Relaxed structures: Ge2Si3

Biaxial strain was applied to Ge2Si3 in the (010) plane. Positive strain is tensile. Indices refer to the conventional cell of the ordered crystal (Imma). On the cubic axes of the simpler crystal in which Si and Ge aren't told apart, (010) is of the type {110}. The atoms and the rest of the lattice relaxed, so that the only stress is the imposed one.

Ge2Si3 (Imma), relaxed in r2SCAN (VASP):
{"group": "Imma", "cell": {"a": 3.908, "b": 3.91, "c": 27.56}, "sites": [["Ge", "4e", 0, 0.25, 0.0746], ["Ge", "4e", 0, 0.25, 0.2763], ["Si", "4e", 0, 0.25, 0.4759], ["Si", "4e", 0, 0.25, 0.6734], ["Si", "4e", 0, 0.25, 0.8748]]}

Ge2Si3 (Imma), relaxed in PBEsol (VASP):
{"group": "Imma", "cell": {"a": 3.907, "b": 3.909, "c": 27.514}, "sites": [["Ge", "4e", 0, 0.25, 0.5746], ["Ge", "4e", 0, 0.25, 0.7763], ["Si", "4e", 0, 0.25, 0.1734], ["Si", "4e", 0, 0.25, 0.3749], ["Si", "4e", 0, 0.25, 0.9759]]}

Ge2Si3 (Imma), -2% biaxial strain in the (010) plane, relaxed in r2SCAN (VASP):
{"group": "Imma", "cell": {"a": 3.83, "b": 3.949, "c": 27.009}, "sites": [["Ge", "4e", 0, 0.25, 0.5751], ["Ge", "4e", 0, 0.25, 0.7768], ["Si", "4e", 0, 0.25, 0.1738], ["Si", "4e", 0, 0.25, 0.3752], ["Si", "4e", 0, 0.25, 0.9763]]}

Ge2Si3 (Imma), -2% biaxial strain in the (010) plane, relaxed in PBEsol (VASP):
{"group": "Imma", "cell": {"a": 3.829, "b": 3.953, "c": 26.964}, "sites": [["Ge", "4e", 0, 0.25, 0.7231], ["Ge", "4e", 0, 0.25, 0.9248], ["Si", "4e", 0, 0.25, 0.1247], ["Si", "4e", 0, 0.25, 0.3262], ["Si", "4e", 0, 0.25, 0.5236]]}

Ge2Si3 (Imma), -1% biaxial strain in the (010) plane, relaxed in r2SCAN (VASP):
{"group": "Imma", "cell": {"a": 3.869, "b": 3.928, "c": 27.285}, "sites": [["Ge", "4e", 0, 0.25, 0.5748], ["Ge", "4e", 0, 0.25, 0.7765], ["Si", "4e", 0, 0.25, 0.1736], ["Si", "4e", 0, 0.25, 0.375], ["Si", "4e", 0, 0.25, 0.9761]]}

Ge2Si3 (Imma), -1% biaxial strain in the (010) plane, relaxed in PBEsol (VASP):
{"group": "Imma", "cell": {"a": 3.868, "b": 3.929, "c": 27.239}, "sites": [["Ge", "4e", 0, 0.25, 0.5749], ["Ge", "4e", 0, 0.25, 0.7766], ["Si", "4e", 0, 0.25, 0.1736], ["Si", "4e", 0, 0.25, 0.3751], ["Si", "4e", 0, 0.25, 0.9761]]}

Ge2Si3 (Imma), +1% biaxial strain in the (010) plane, relaxed in r2SCAN (VASP):
{"group": "Imma", "cell": {"a": 3.894, "b": 3.947, "c": 27.836}, "sites": [["Ge", "4e", 0, 0.25, 0.4739], ["Ge", "4e", 0, 0.25, 0.6756], ["Si", "4e", 0, 0.25, 0.0768], ["Si", "4e", 0, 0.25, 0.2742], ["Si", "4e", 0, 0.25, 0.8753]]}

Ge2Si3 (Imma), +1% biaxial strain in the (010) plane, relaxed in PBEsol (VASP):
{"group": "Imma", "cell": {"a": 3.891, "b": 3.946, "c": 27.789}, "sites": [["Ge", "4e", 0, 0.25, 0.4739], ["Ge", "4e", 0, 0.25, 0.6756], ["Si", "4e", 0, 0.25, 0.0768], ["Si", "4e", 0, 0.25, 0.2743], ["Si", "4e", 0, 0.25, 0.8753]]}

Ge2Si3 (Imma), +2% biaxial strain in the (010) plane, relaxed in r2SCAN (VASP):
{"group": "Imma", "cell": {"a": 3.88, "b": 3.987, "c": 28.112}, "sites": [["Ge", "4e", 0, 0.25, 0.026], ["Ge", "4e", 0, 0.25, 0.8243], ["Si", "4e", 0, 0.25, 0.2256], ["Si", "4e", 0, 0.25, 0.4231], ["Si", "4e", 0, 0.25, 0.6246]]}

Ge2Si3 (Imma), +2% biaxial strain in the (010) plane, relaxed in PBEsol (VASP):
{"group": "Imma", "cell": {"a": 3.875, "b": 3.985, "c": 28.065}, "sites": [["Ge", "4e", 0, 0.25, 0.026], ["Ge", "4e", 0, 0.25, 0.8243], ["Si", "4e", 0, 0.25, 0.2256], ["Si", "4e", 0, 0.25, 0.4231], ["Si", "4e", 0, 0.25, 0.6245]]}

Ge2Si3 (Imma), +2% biaxial strain in the (010) plane, other dimensions held, relaxed in r2SCAN (VASP):
{"group": "Imma", "cell": {"a": 3.91, "b": 3.987, "c": 28.112}, "sites": [["Ge", "4e", 0, 0.25, 0.4739], ["Ge", "4e", 0, 0.25, 0.6756], ["Si", "4e", 0, 0.25, 0.0768], ["Si", "4e", 0, 0.25, 0.2743], ["Si", "4e", 0, 0.25, 0.8753]]}

Ge2Si3 (Imma), +2% biaxial strain in the (010) plane, other dimensions held, relaxed in PBEsol (VASP):
{"group": "Imma", "cell": {"a": 3.909, "b": 3.985, "c": 28.065}, "sites": [["Ge", "4e", 0, 0.25, 0.0261], ["Ge", "4e", 0, 0.25, 0.8244], ["Si", "4e", 0, 0.25, 0.2257], ["Si", "4e", 0, 0.25, 0.4232], ["Si", "4e", 0, 0.25, 0.6246]]}
